Relaxed structures: Sr2Pt2In

Films of Sr2Pt2In with (100) faces were cut to different thicknesses. Each has the bulk's composition, and bare surfaces. The in-plane lattice was held at the bulk's, and all atoms relaxed.

Sr2Pt2In (C2/c), relaxed in r2SCAN:
{"group": "C2/c", "cell": {"a": 10.351, "b": 6.009, "c": 8.322, "beta": 103.34}, "sites": [["In", "4e", 0, 0.367, 0.75], ["Pt", "8f", 0.1374, 0.3614, 0.502], ["Sr", "8f", 0.1477, 0.1429, 0.1468]]}

Sr2Pt2In (C2/c), relaxed in PBEsol:
{"group": "C2/c", "cell": {"a": 10.212, "b": 5.943, "c": 8.285, "beta": 103.41}, "sites": [["In", "4e", 0, 0.3653, 0.75], ["Pt", "8f", 0.1372, 0.3617, 0.5024], ["Sr", "8f", 0.1476, 0.1431, 0.147]]}

The (100) surface of Sr2Pt2In (C2/c), 5.0 Å film, relaxed in r2SCAN:
10
Lattice="8.3225 0 0 0 6.0088 0 0 0 15.933" pbc="T T F"
Sr 2.045 2.051 6.365
Sr 6.206 3.958 6.365
Pt 4.996 1.016 6.873
Pt 0.834 4.993 6.873
In 7.432 0.834 7.966
In 3.27 5.175 7.966
Pt 1.545 1.016 9.06
Pt 5.706 4.993 9.06
Sr 4.496 2.051 9.568
Sr 0.335 3.958 9.568

The (100) surface of Sr2Pt2In (C2/c), 5.0 Å film, relaxed in PBEsol:
10
Lattice="8.2847 0 0 0 5.943 0 0 0 15.933" pbc="T T F"
Sr 2.044 2.029 6.375
Sr 6.186 3.914 6.375
Pt 4.964 1.012 6.903
Pt 0.822 4.931 6.903
In 7.398 0.85 7.966
In 3.256 5.093 7.966
Pt 1.547 1.012 9.03
Pt 5.689 4.931 9.03
Sr 4.468 2.029 9.558
Sr 0.325 3.914 9.558

The (100) surface of Sr2Pt2In (C2/c), 9.9 Å film, relaxed in r2SCAN:
20
Lattice="8.3225 0 0 0 6.0088 0 0 0 20.8995" pbc="T T F"
Sr 1.963 1.986 6.247
Sr 6.124 4.023 6.247
Pt 4.972 0.994 6.746
Pt 0.811 5.015 6.746
In 7.406 0.769 7.865
In 3.245 5.24 7.865
Pt 1.46 0.87 9.327
Pt 5.621 5.139 9.327
Sr 4.452 2.19 9.392
Sr 0.291 3.819 9.392
Sr 7.44 0.815 11.508
Sr 3.279 5.194 11.508
Pt 2.109 2.134 11.572
Pt 6.27 3.874 11.572
In 4.486 2.235 13.035
In 0.325 3.773 13.035
Pt 6.92 2.01 14.153
Pt 2.759 3.998 14.153
Sr 1.606 1.019 14.652
Sr 5.767 4.99 14.652

The (100) surface of Sr2Pt2In (C2/c), 9.9 Å film, relaxed in PBEsol:
20
Lattice="8.2847 0 0 0 5.943 0 0 0 20.8995" pbc="T T F"
Sr 1.973 1.967 6.322
Sr 6.115 3.976 6.322
Pt 4.954 0.976 6.804
Pt 0.811 4.967 6.804
In 7.378 0.789 7.899
In 3.236 5.154 7.899
Pt 1.459 0.858 9.332
Pt 5.601 5.085 9.332
Sr 4.432 2.161 9.417
Sr 0.29 3.782 9.417
Sr 7.405 0.811 11.482
Sr 3.263 5.132 11.482
Pt 2.094 2.114 11.568
Pt 6.237 3.829 11.568
In 4.46 2.183 13.001
In 0.317 3.76 13.001
Pt 6.884 1.996 14.095
Pt 2.742 3.947 14.095
Sr 1.58 1.004 14.577
Sr 5.723 4.939 14.577

The (100) surface of Sr2Pt2In (C2/c), 14.9 Å film, relaxed in r2SCAN:
30
Lattice="8.3225 0 0 0 6.0088 0 0 0 25.8661" pbc="T T F"
Sr 1.94 1.981 6.182
Sr 6.101 4.028 6.182
Pt 4.965 1 6.689
Pt 0.804 5.009 6.689
In 7.391 0.751 7.817
In 3.23 5.258 7.817
Pt 1.447 0.887 9.32
Sr 4.428 2.185 9.324
Sr 0.267 3.824 9.324
Pt 5.608 5.121 9.32
Sr 7.392 0.841 11.419
Sr 3.231 5.168 11.419
Pt 2.077 2.179 11.567
Pt 6.238 3.83 11.567
In 4.46 2.223 12.933
In 0.299 3.786 12.933
Pt 6.843 2.179 14.299
Pt 2.682 3.83 14.299
Sr 1.528 0.841 14.447
Sr 5.69 5.168 14.447
Pt 7.474 0.887 16.546
Sr 4.492 2.185 16.542
Sr 0.331 3.824 16.542
Pt 3.312 5.121 16.546
In 1.529 0.751 18.049
In 5.69 5.258 18.049
Pt 3.956 1 19.177
Pt 8.117 5.009 19.177
Sr 6.98 1.981 19.684
Sr 2.819 4.028 19.684

The (100) surface of Sr2Pt2In (C2/c), 14.9 Å film, relaxed in PBEsol:
30
Lattice="8.2847 0 0 0 5.943 0 0 0 25.8661" pbc="T T F"
Sr 1.96 1.964 6.302
Sr 6.102 3.979 6.302
Pt 4.956 0.978 6.788
Pt 0.814 4.965 6.788
In 7.373 0.773 7.894
In 3.231 5.17 7.894
Pt 1.452 0.869 9.362
Sr 4.418 2.157 9.391
Sr 0.275 3.786 9.391
Pt 5.594 5.074 9.362
Sr 7.369 0.833 11.442
Sr 3.226 5.11 11.442
Pt 2.073 2.159 11.591
Pt 6.215 3.784 11.591
In 4.44 2.18 12.933
In 0.298 3.763 12.933
Pt 6.807 2.159 14.275
Pt 2.665 3.784 14.275
Sr 1.511 0.833 14.424
Sr 5.654 5.11 14.424
Pt 7.428 0.869 16.505
Sr 4.462 2.157 16.475
Sr 0.32 3.786 16.475
Pt 3.286 5.074 16.505
In 1.507 0.773 17.973
In 5.649 5.17 17.973
Pt 3.924 0.978 19.078
Pt 8.066 4.965 19.078
Sr 6.92 1.964 19.564
Sr 2.778 3.979 19.564

The (100) surface of Sr2Pt2In (C2/c), 19.9 Å film, relaxed in r2SCAN:
40
Lattice="8.3225 0 0 0 6.0088 0 0 0 30.8326" pbc="T T F"
Sr 1.937 1.984 6.158
Sr 6.098 4.025 6.158
Pt 4.955 0.984 6.663
Pt 0.794 5.024 6.663
In 7.383 0.766 7.786
In 3.222 5.243 7.786
Pt 1.439 0.885 9.295
Sr 4.42 2.182 9.292
Sr 0.259 3.826 9.292
Pt 5.6 5.124 9.295
Sr 7.384 0.842 11.379
Sr 3.223 5.167 11.379
Pt 2.07 2.188 11.538
Pt 6.231 3.82 11.538
In 4.453 2.214 12.895
In 0.291 3.795 12.895
Pt 6.841 2.167 14.288
Pt 2.68 3.841 14.288
Sr 1.503 0.852 14.383
Sr 5.665 5.156 14.383
Sr 4.446 2.152 16.45
Sr 0.284 3.857 16.45
Pt 7.43 0.837 16.545
Pt 3.269 5.172 16.545
In 1.496 0.791 17.938
In 5.658 5.218 17.938
Pt 3.879 0.816 19.294
Pt 8.04 5.193 19.294
Sr 6.887 2.162 19.454
Sr 2.726 3.847 19.454
Sr 1.529 0.822 21.541
Pt 4.51 2.119 21.538
Pt 0.349 3.89 21.538
Sr 5.69 5.187 21.541
In 6.889 2.238 23.047
In 2.727 3.771 23.047
Pt 0.994 2.02 24.17
Pt 5.155 3.989 24.17
Sr 4.012 1.02 24.675
Sr 8.174 4.989 24.675

The (100) surface of Sr2Pt2In (C2/c), 19.9 Å film, relaxed in PBEsol:
40
Lattice="8.2847 0 0 0 5.943 0 0 0 30.8326" pbc="T T F"
Sr 1.961 1.967 6.315
Sr 6.103 3.976 6.315
Pt 4.952 0.964 6.798
Pt 0.81 4.979 6.798
In 7.37 0.787 7.9
In 3.227 5.156 7.9
Pt 1.449 0.867 9.368
Sr 4.416 2.154 9.396
Sr 0.274 3.789 9.396
Pt 5.591 5.076 9.368
Sr 7.366 0.835 11.441
Sr 3.224 5.108 11.441
Pt 2.072 2.166 11.596
Pt 6.214 3.777 11.596
In 4.439 2.173 12.933
In 0.297 3.77 12.933
Pt 6.812 2.148 14.299
Pt 2.669 3.795 14.299
Sr 1.496 0.845 14.398
Sr 5.639 5.098 14.398
Sr 4.426 2.127 16.435
Sr 0.283 3.816 16.435
Pt 7.395 0.823 16.534
Pt 3.253 5.12 16.534
In 1.483 0.799 17.9
In 5.625 5.144 17.9
Pt 3.85 0.806 19.236
Pt 7.993 5.137 19.236
Sr 6.84 2.137 19.392
Sr 2.698 3.806 19.392
Sr 1.506 0.817 21.436
Sr 5.648 5.126 21.436
Pt 4.473 2.105 21.465
Pt 0.331 3.838 21.465
In 6.837 2.185 22.933
In 2.695 3.758 22.933
Pt 0.97 2.007 24.034
Pt 5.112 3.936 24.034
Sr 3.961 1.005 24.517
Sr 8.103 4.938 24.517
